Relaxed structures: Ag2F

In Ag2F, every F atom was replaced by O or Cl. Each began in the structure of Ag2F, and the atoms and the lattice relaxed within its symmetry.

Ag2Cl (P-3m1), unstable to distortion according to a learned potential, relaxed in PBE:
{"group": "P-3m1", "cell": {"a": 3.376, "c": 6.075}, "sites": [["Ag", "2d", "1/3", "2/3", 0.67], ["Cl", "1a", 0, 0, 0]]}

Ag2O (P-3m1), held on the lattice of Ag2F, relaxed in PBE:
{"group": "P-3m1", "cell": {"a": 3.045, "c": 5.795}, "sites": [["Ag", "2d", "1/3", "2/3", 0.7196], ["O", "1a", 0, 0, 0]]}
